Relaxed structures: HfPt2Ga

Biaxial strain was applied to HfPt2Ga in the (11-20) plane. Positive strain is tensile. Indices refer to the conventional cell of the ordered crystal (P63/mmc). The atoms and the rest of the lattice relaxed, so that the only stress is the imposed one.

HfPt2Ga (P63/mmc), relaxed in SCAN+rVV10 (VASP):
{"group": "P6_3/mmc", "cell": {"a": 4.218, "c": 8.488}, "sites": [["Ga", "2a", 0, 0, 0], ["Hf", "2c", "1/3", "2/3", 0.25], ["Pt", "4f", "1/3", "2/3", 0.5887]]}

HfPt2Ga (P63/mmc), relaxed in HISS (our DFT code):
{"group": "P6_3/mmc", "cell": {"a": 4.26, "c": 8.581}, "sites": [["Ga", "2a", 0, 0, 0], ["Hf", "2c", "1/3", "2/3", 0.25], ["Pt", "4f", "1/3", "2/3", 0.587]]}

HfPt2Ga (P63/mmc), -0.75% biaxial strain in the (11-20) plane, relaxed in r2SCAN (our DFT code):
{"group": "Cmcm", "cell": {"a": 4.302, "b": 7.343, "c": 8.542}, "sites": [["Ga", "4a", 0, 0, 0], ["Hf", "4c", 0, 0.3318, 0.75], ["Pt", "8f", 0, 0.3335, 0.0881]]}

HfPt2Ga (P63/mmc), -0.75% biaxial strain in the (11-20) plane, relaxed in PBEsol (our DFT code):
{"group": "Cmcm", "cell": {"a": 4.291, "b": 7.324, "c": 8.47}, "sites": [["Ga", "4a", 0, 0, 0], ["Hf", "4c", 0, 0.3317, 0.75], ["Pt", "8f", 0, 0.3335, 0.0879]]}

HfPt2Ga (P63/mmc), -0.75% biaxial strain in the (11-20) plane, relaxed in SCAN+rVV10 (VASP):
{"group": "Cmcm", "cell": {"a": 4.247, "b": 7.252, "c": 8.425}, "sites": [["Ga", "4a", 0, 0, 0], ["Hf", "4c", 0, 0.3323, 0.75], ["Pt", "8f", 0, 0.3335, 0.0883]]}

HfPt2Ga (P63/mmc), -0.75% biaxial strain in the (11-20) plane, relaxed in HISS (our DFT code):
{"group": "Cmcm", "cell": {"a": 4.288, "b": 7.324, "c": 8.517}, "sites": [["Ga", "4a", 0, 0, 0], ["Hf", "4c", 0, 0.332, 0.75], ["Pt", "8f", 0, 0.3334, 0.0867]]}

HfPt2Ga (P63/mmc), -0.75% biaxial strain in the (11-20) plane, relaxed in HSE06 (our DFT code):
{"group": "Cmcm", "cell": {"a": 4.303, "b": 7.349, "c": 8.536}, "sites": [["Ga", "4a", 0, 0, 0], ["Hf", "4c", 0, 0.332, 0.75], ["Pt", "8f", 0, 0.3335, 0.0871]]}

HfPt2Ga (P63/mmc), +0.75% biaxial strain in the (11-20) plane, relaxed in r2SCAN (our DFT code):
{"group": "Cmcm", "cell": {"a": 4.24, "b": 7.454, "c": 8.671}, "sites": [["Ga", "4a", 0, 0, 0], ["Hf", "4c", 0, 0.3348, 0.25], ["Pt", "8f", 0, 0.3331, 0.5889]]}

HfPt2Ga (P63/mmc), +0.75% biaxial strain in the (11-20) plane, relaxed in PBEsol (our DFT code):
{"group": "Cmcm", "cell": {"a": 4.229, "b": 7.435, "c": 8.598}, "sites": [["Ga", "4a", 0, 0, 0], ["Hf", "4c", 0, 0.335, 0.25], ["Pt", "8f", 0, 0.3331, 0.5886]]}

HfPt2Ga (P63/mmc), +0.75% biaxial strain in the (11-20) plane, relaxed in SCAN+rVV10 (VASP):
{"group": "Cmcm", "cell": {"a": 4.19, "b": 7.361, "c": 8.552}, "sites": [["Ga", "4a", 0, 0, 0], ["Hf", "4c", 0, 0.3344, 0.25], ["Pt", "8f", 0, 0.3331, 0.589]]}

HfPt2Ga (P63/mmc), +0.75% biaxial strain in the (11-20) plane, relaxed in HISS (our DFT code):
{"group": "Cmcm", "cell": {"a": 4.233, "b": 7.435, "c": 8.645}, "sites": [["Ga", "4a", 0, 0, 0], ["Hf", "4c", 0, 0.3345, 0.25], ["Pt", "8f", 0, 0.3332, 0.5873]]}

HfPt2Ga (P63/mmc), +0.75% biaxial strain in the (11-20) plane, relaxed in HSE06 (our DFT code):
{"group": "Cmcm", "cell": {"a": 4.248, "b": 7.46, "c": 8.665}, "sites": [["Ga", "4a", 0, 0, 0], ["Hf", "4c", 0, 0.3345, 0.25], ["Pt", "8f", 0, 0.3332, 0.5877]]}

HfPt2Ga (P63/mmc), +1.5% biaxial strain in the (11-20) plane, relaxed in r2SCAN (our DFT code):
{"group": "Cmcm", "cell": {"a": 4.21, "b": 7.509, "c": 8.735}, "sites": [["Ga", "4a", 0, 0, 0], ["Hf", "4c", 0, 0.3362, 0.25], ["Pt", "8f", 0, 0.3329, 0.5893]]}

HfPt2Ga (P63/mmc), +1.5% biaxial strain in the (11-20) plane, relaxed in PBEsol (our DFT code):
{"group": "Cmcm", "cell": {"a": 4.198, "b": 7.49, "c": 8.662}, "sites": [["Ga", "4a", 0, 0, 0], ["Hf", "4c", 0, 0.3366, 0.25], ["Pt", "8f", 0, 0.3327, 0.589]]}

HfPt2Ga (P63/mmc), +1.5% biaxial strain in the (11-20) plane, relaxed in SCAN+rVV10 (VASP):
{"group": "Cmcm", "cell": {"a": 4.16, "b": 7.416, "c": 8.616}, "sites": [["Ga", "4a", 0, 0, 0], ["Hf", "4c", 0, 0.3357, 0.25], ["Pt", "8f", 0, 0.3328, 0.5894]]}

HfPt2Ga (P63/mmc), +1.5% biaxial strain in the (11-20) plane, relaxed in HISS (our DFT code):
{"group": "Cmcm", "cell": {"a": 4.206, "b": 7.49, "c": 8.71}, "sites": [["Ga", "4a", 0, 0, 0], ["Hf", "4c", 0, 0.3356, 0.25], ["Pt", "8f", 0, 0.3331, 0.5877]]}

HfPt2Ga (P63/mmc), +1.5% biaxial strain in the (11-20) plane, relaxed in HSE06 (our DFT code):
{"group": "Cmcm", "cell": {"a": 4.219, "b": 7.516, "c": 8.729}, "sites": [["Ga", "4a", 0, 0, 0], ["Hf", "4c", 0, 0.3356, 0.25], ["Pt", "8f", 0, 0.333, 0.5881]]}

HfPt2Ga (P63/mmc), +1.5% biaxial strain in the (11-20) plane, other dimensions held, relaxed in r2SCAN (our DFT code):
{"group": "Cmcm", "cell": {"a": 4.272, "b": 7.509, "c": 8.735}, "sites": [["Ga", "4a", 0, 0, 0], ["Hf", "4c", 0, 0.3347, 0.25], ["Pt", "8f", 0, 0.3331, 0.5889]]}

HfPt2Ga (P63/mmc), +1.5% biaxial strain in the (11-20) plane, other dimensions held, relaxed in PBEsol (our DFT code):
{"group": "Cmcm", "cell": {"a": 4.261, "b": 7.49, "c": 8.662}, "sites": [["Ga", "4a", 0, 0, 0], ["Hf", "4c", 0, 0.3349, 0.25], ["Pt", "8f", 0, 0.3331, 0.5885]]}

HfPt2Ga (P63/mmc), +1.5% biaxial strain in the (11-20) plane, other dimensions held, relaxed in SCAN+rVV10 (VASP):
{"group": "Cmcm", "cell": {"a": 4.218, "b": 7.416, "c": 8.616}, "sites": [["Ga", "4a", 0, 0, 0], ["Hf", "4c", 0, 0.3344, 0.25], ["Pt", "8f", 0, 0.3331, 0.589]]}

HfPt2Ga (P63/mmc), +1.5% biaxial strain in the (11-20) plane, other dimensions held, relaxed in HISS (our DFT code):
{"group": "Cmcm", "cell": {"a": 4.261, "b": 7.49, "c": 8.71}, "sites": [["Ga", "4a", 0, 0, 0], ["Hf", "4c", 0, 0.3345, 0.25], ["Pt", "8f", 0, 0.3332, 0.5873]]}

HfPt2Ga (P63/mmc), +1.5% biaxial strain in the (11-20) plane, other dimensions held, relaxed in HSE06 (our DFT code):
{"group": "Cmcm", "cell": {"a": 4.275, "b": 7.516, "c": 8.729}, "sites": [["Ga", "4a", 0, 0, 0], ["Hf", "4c", 0, 0.3344, 0.25], ["Pt", "8f", 0, 0.3332, 0.5877]]}
